Relaxed structures: Mg3Zn5O8

Biaxial strain was applied to Mg3Zn5O8 in the (11-20) plane. Positive strain is tensile. The atoms and the rest of the lattice relaxed, so that the only stress is the imposed one.

Mg3Zn5O8 (P3m1), relaxed in PBEsol (VASP):
{"group": "P3m1", "cell": {"a": 3.256, "c": 20.672}, "sites": [["Mg", "1a", 0, 0, 0.6235], ["Mg", "1c", "2/3", "1/3", 0.499], ["Mg", "1c", "2/3", "1/3", 0.7481], ["O", "1a", 0, 0, 0.2213], ["O", "1a", 0, 0, 0.472], ["O", "1a", 0, 0, 0.7192], ["O", "1a", 0, 0, 0.9704], ["O", "1c", "2/3", "1/3", 0.0958], ["O", "1c", "2/3", "1/3", 0.3468], ["O", "1c", "2/3", "1/3", 0.5948], ["O", "1c", "2/3", "1/3", 0.8442], ["Zn", "1a", 0, 0, 0.1251], ["Zn", "1a", 0, 0, 0.3762], ["Zn", "1a", 0, 0, 0.8742], ["Zn", "1c", "2/3", "1/3", 0.2505], ["Zn", "1c", "2/3", "1/3", 0.9996]]}

Mg3Zn5O8 (P3m1), -1% biaxial strain in the (11-20) plane, relaxed in PBEsol (VASP):
{"group": "Cm", "cell": {"a": 5.584, "b": 3.292, "c": 20.465, "beta": 90.0}, "sites": [["Mg", "2a", 0.0014, 0, 0.6231], ["Mg", "2a", 0.1652, 0.5, 0.4987], ["Mg", "2a", 0.1655, 0.5, 0.7476], ["O", "2a", 0.0019, 0, 0.4726], ["O", "2a", 0.0021, 0, 0.7194], ["O", "2a", 0.0025, 0, 0.9706], ["O", "2a", 0.0026, 0, 0.2217], ["O", "2a", 0.164, 0.5, 0.8444], ["O", "2a", 0.1643, 0.5, 0.3473], ["O", "2a", 0.1643, 0.5, 0.0962], ["O", "2a", 0.1648, 0.5, 0.5952], ["Zn", "2a", 0.001, 0, 0.8737], ["Zn", "2a", 0.0013, 0, 0.1247], ["Zn", "2a", 0.0013, 0, 0.3759], ["Zn", "2a", 0.1655, 0.5, 0.9992], ["Zn", "2a", 0.1657, 0.5, 0.2502]]}

Mg3Zn5O8 (P3m1), +1% biaxial strain in the (11-20) plane, relaxed in PBEsol (VASP):
{"group": "Cm", "cell": {"a": 5.696, "b": 3.222, "c": 20.879, "beta": 90.0}, "sites": [["Mg", "2a", 0.0012, 0, 0.3762], ["Mg", "2a", 0.3321, 0, 0.5008], ["Mg", "2a", 0.3323, 0, 0.2515], ["O", "2a", 0.0018, 0, 0.5284], ["O", "2a", 0.0019, 0, 0.281], ["O", "2a", 0.0021, 0, 0.0299], ["O", "2a", 0.0023, 0, 0.7791], ["O", "2a", 0.331, 0, 0.156], ["O", "2a", 0.3312, 0, 0.9045], ["O", "2a", 0.3313, 0, 0.6537], ["O", "2a", 0.3316, 0, 0.4055], ["Zn", "2a", 0.001, 0, 0.1253], ["Zn", "2a", 0.0012, 0, 0.8746], ["Zn", "2a", 0.0013, 0, 0.6236], ["Zn", "2a", 0.3321, 0, 0], ["Zn", "2a", 0.3322, 0, 0.7492]]}

Mg3Zn5O8 (P3m1), +2% biaxial strain in the (11-20) plane, relaxed in PBEsol (VASP):
{"group": "Cm", "cell": {"a": 5.753, "b": 3.191, "c": 21.086, "beta": 90.0}, "sites": [["Mg", "2a", 0.0023, 0, 0.376], ["Mg", "2a", 0.3312, 0, 0.5006], ["Mg", "2a", 0.3315, 0, 0.2512], ["O", "2a", 0.0036, 0, 0.5289], ["O", "2a", 0.0036, 0, 0.2813], ["O", "2a", 0.0039, 0, 0.0301], ["O", "2a", 0.0041, 0, 0.7794], ["O", "2a", 0.3289, 0, 0.1562], ["O", "2a", 0.3292, 0, 0.9047], ["O", "2a", 0.3295, 0, 0.6541], ["O", "2a", 0.33, 0, 0.4059], ["Zn", "2a", 0.0019, 0, 0.1249], ["Zn", "2a", 0.0023, 0, 0.8743], ["Zn", "2a", 0.0027, 0, 0.6234], ["Zn", "2a", 0.3309, 0, 0.9996], ["Zn", "2a", 0.3311, 0, 0.7489]]}

Mg3Zn5O8 (P3m1), +2% biaxial strain in the (11-20) plane, other dimensions held, relaxed in PBEsol (VASP):
{"group": "Cm", "cell": {"a": 5.753, "b": 3.256, "c": 21.086, "beta": 90.0}, "sites": [["Mg", "2a", 0.0011, 0, 0.3763], ["Mg", "2a", 0.3322, 0, 0.501], ["Mg", "2a", 0.3324, 0, 0.2514], ["O", "2a", 0.0017, 0, 0.281], ["O", "2a", 0.0017, 0, 0.5288], ["O", "2a", 0.0019, 0, 0.0297], ["O", "2a", 0.002, 0, 0.7791], ["O", "2a", 0.3313, 0, 0.1557], ["O", "2a", 0.3314, 0, 0.9044], ["O", "2a", 0.3315, 0, 0.6538], ["O", "2a", 0.3317, 0, 0.4057], ["Zn", "2a", 0.0009, 0, 0.125], ["Zn", "2a", 0.0011, 0, 0.8746], ["Zn", "2a", 0.0013, 0, 0.6239], ["Zn", "2a", 0.3322, 0, 0.9999], ["Zn", "2a", 0.3322, 0, 0.7493]]}
